Relaxed structures: CaY2Te2Se2

In CaY2Te2Se2, one Se atom in 8 was replaced by As or Bi. All runs used one cell of 28 atoms, in which the atoms and the lattice relaxed.

As substituting for Se in CaY2Te2Se2 (P2/m), 1 in 8, spin-polarized, relaxed in PBEsol (VASP):
28
Lattice="-5.1527 0 -7.2697 7.1007 8.5502 0.3022 7.1007 -8.5502 0.3022" pbc="T T T"
Y -1.598 -2.107 -7.114
Y -1.598 2.107 -7.114
Y 1.948 -4.278 -6.96
Y 1.948 4.278 -6.96
Y 1.968 0 -6.918
Se -0.473 -4.235 -5.581
Se -0.474 0 -5.563
Se -0.473 4.235 -5.581
Se 6.533 0 -5.428
Te 2.961 -6.433 -5.029
Te 2.979 -2.167 -5.012
Te 2.979 2.167 -5.012
Te 2.961 6.433 -5.029
Ca -2.552 0 -3.607
Ca 4.53 -4.276 -3.328
Ca 4.53 0 -3.347
Ca 4.53 4.276 -3.328
Te 6.091 -6.386 -1.627
Te 6.094 -2.119 -1.623
Te 6.094 2.119 -1.623
Te 6.091 6.386 -1.627
Se 2.405 -4.21 -1.403
Se 2.42 0 -1.396
Se 2.405 4.21 -1.403
As 9.571 0 -0.996
Y -0.004 0 -0.025
Y 10.629 -2.242 0.421
Y 10.629 2.242 0.421

Bi substituting for Se in CaY2Te2Se2 (P2/m), 1 in 8, spin-polarized, relaxed in PBEsol (VASP):
28
Lattice="-5.1386 0 -7.2842 7.152 8.5613 0.253 7.152 -8.5613 0.253" pbc="T T T"
Y 2.022 -4.274 -7.007
Y 2.022 4.274 -7.007
Y 5.604 -2.286 -6.875
Y 1.958 0 -6.913
Y 5.604 2.286 -6.875
Se -0.419 -4.205 -5.595
Se -0.447 0 -5.65
Se -0.419 4.205 -5.595
Se 6.631 0 -5.509
Te 3.06 -6.443 -5.105
Te 3.081 -2.166 -5.071
Te 3.081 2.166 -5.071
Te 3.06 6.443 -5.105
Ca -2.379 0 -3.694
Ca 4.578 -4.299 -3.362
Ca 4.601 0 -3.389
Ca 4.578 4.299 -3.362
Te 6.128 -6.386 -1.632
Te 6.106 -2.131 -1.646
Te 6.106 2.131 -1.646
Te 6.128 6.386 -1.632
Se 2.423 0 -1.431
Bi 9.521 0 -1.375
Se 9.568 -4.32 -1.166
Se 9.568 4.32 -1.166
Y -0.001 0 -0.006
Y 3.555 -2.127 0.101
Y 3.555 2.127 0.101
